NiPd2CuSn4 (C2/m)

This crystal was modelled from NiAu2CuSn4 (C2/m; itself made from NiAuSn2 by substitution) by replacing Au by Pd.

We optimised the atoms and lattice with plane-wave r2SCAN in our DFT code, keeping the symmetry. For comparison we relaxed it with the hybrid HSE06 (our DFT code), PBEsol (our DFT code) and the machine-learned potential SevenNet-l3i5.

Computing times, on virtual CPUs of a shared AMD EPYC server
Method | k-points | One run
r2SCAN (our DFT code) | 9×9×9 | 2.6 min on 2 CPUs
r2SCAN (VASP) | 9×9×9 | not given
PBEsol (our DFT code) | 9×9×9 | 2.3 min on 1 CPU
r2SCAN (our DFT code, second run) | 9×9×9 | 58 s on 2 CPUs
HSE06 (our DFT code) | 7×7×7 | 67 s on 8 CPUs
HISS (our DFT code) | 7×7×7 | 69 s on 8 CPUs
SevenNet-l3i5 | n/a | under 1 s on 1 CPU
PBEsol+DMFT (w2dynamics) | 10×10×10 | not given
One run is the wall time to compute the 8-atom cell from scratch, at fixed geometry with those k-points, plus any analysis of its bands, orbitals and charges, which differs between methods. DMFT's k-points and times are for primitive cells, which can have fewer atoms, and one run covers its bands and all the iterations of its loop.

The properties listed below are for a state with no moment on Ni. HSE06 tends to make a metal's bands too wide and its moments too large, so a GGA is often nearer to measurement. The density of states is a broadened average over interpolated bands, and can be 20% or more from the value at the Fermi level itself.

Monoclinic, C2/m (No. 12), with a = 12.750 Å, b = 4.045 Å, c = 7.009 Å, β = 123.1°
Ni 2d (0, 1/2, 1/2)
Cu 2a (0, 0, 0)
Sn 4i (0.6204, 0, 0.298), 4i (0.1148, 0, 0.771)
Pd 4i (0.2451, 0, 0.239)

At 0 K, PBEsol finds no imaginary vibration at the zone centre.

Property | r2SCAN | HSE06 | PBEsol | SevenNet-l3i5
Formation energy (eV/atom) | −0.296 | −0.394 | −0.366 | −0.325
Volume per atom (Å³) | 18.93 | 18.93 | 18.60 | 19.43
Bulk modulus (GPa) | n/a | n/a | 116 | 92
Density of states at E_F (states/eV per atom) | 0.44 | 0.30 | 0.46 | n/a
Shear modulus (GPa) | n/a | n/a | 37 | 16
Debye temperature from elasticity (K) | n/a | n/a | 256 | 171
Highest phonon at Γ (cm⁻¹) | n/a | n/a | 236 | 215

It has no band gap in r2SCAN. It has none in HSE06 or HISS either. Dynamical mean-field theory (PBEsol+DMFT in w2dynamics; U = 8.5 eV and J = 0.93 eV on Ni d; U = 5.1 eV and J = 0.7 eV on Pd d) describes the paramagnet at 600 K. Such results depend on U and J. The paramagnet is a Fermi liquid. It has a mass enhancement of 1.1 and no large unscreened d moment.